Relaxed structures: Cd5ZnS6

Biaxial strain was applied to Cd5ZnS6 in the (0001) plane. Positive strain is tensile. The atoms and the rest of the lattice relaxed, so that the only stress is the imposed one.

Cd5ZnS6 (R3), -1% biaxial strain in the (0001) plane, relaxed in PBEsol (VASP):
{"group": "R3", "cell": {"a": 6.977, "c": 20.075}, "sites": [["Cd", "3a", 0, 0, 0.6707], ["Cd", "3a", 0, 0, 0.9961], ["Cd", "9b", 0.0086, 0.335, 0.168], ["S", "3a", 0, 0, 0.1213], ["S", "3a", 0, 0, 0.4502], ["S", "3a", 0, 0, 0.7956], ["S", "9b", 0.0051, 0.3164, 0.2935], ["Zn", "3a", 0, 0, 0.3334]]}

Cd5ZnS6 (R3), -2% biaxial strain in the (0001) plane, relaxed in PBEsol (VASP):
{"group": "R3", "cell": {"a": 6.906, "c": 20.251}, "sites": [["Cd", "3a", 0, 0, 0.6721], ["Cd", "3a", 0, 0, 0.9966], ["Cd", "9b", 0.0099, 0.3356, 0.1687], ["S", "3a", 0, 0, 0.1205], ["S", "3a", 0, 0, 0.4491], ["S", "3a", 0, 0, 0.7954], ["S", "9b", 0.0059, 0.3172, 0.2928], ["Zn", "3a", 0, 0, 0.3335]]}

Cd5ZnS6 (R3), -3% biaxial strain in the (0001) plane, relaxed in PBEsol (VASP):
{"group": "R3", "cell": {"a": 6.836, "c": 20.433}, "sites": [["Cd", "3a", 0, 0, 0.6735], ["Cd", "3a", 0, 0, 0.9973], ["Cd", "9b", 0.0114, 0.3365, 0.1695], ["S", "3a", 0, 0, 0.1199], ["S", "3a", 0, 0, 0.4478], ["S", "3a", 0, 0, 0.7951], ["S", "9b", 0.0068, 0.3181, 0.2921], ["Zn", "3a", 0, 0, 0.3334]]}

Cd5ZnS6 (R3), -3% biaxial strain in the (0001) plane, other dimensions held, relaxed in PBEsol (VASP):
{"group": "R3", "cell": {"a": 6.836, "c": 19.897}, "sites": [["Cd", "3a", 0, 0, 0.6735], ["Cd", "3a", 0, 0, 0.9943], ["Cd", "9b", 0.0119, 0.3351, 0.1687], ["S", "3a", 0, 0, 0.1192], ["S", "3a", 0, 0, 0.4489], ["S", "3a", 0, 0, 0.7973], ["S", "9b", 0.0081, 0.3179, 0.2931], ["Zn", "3a", 0, 0, 0.3333]]}
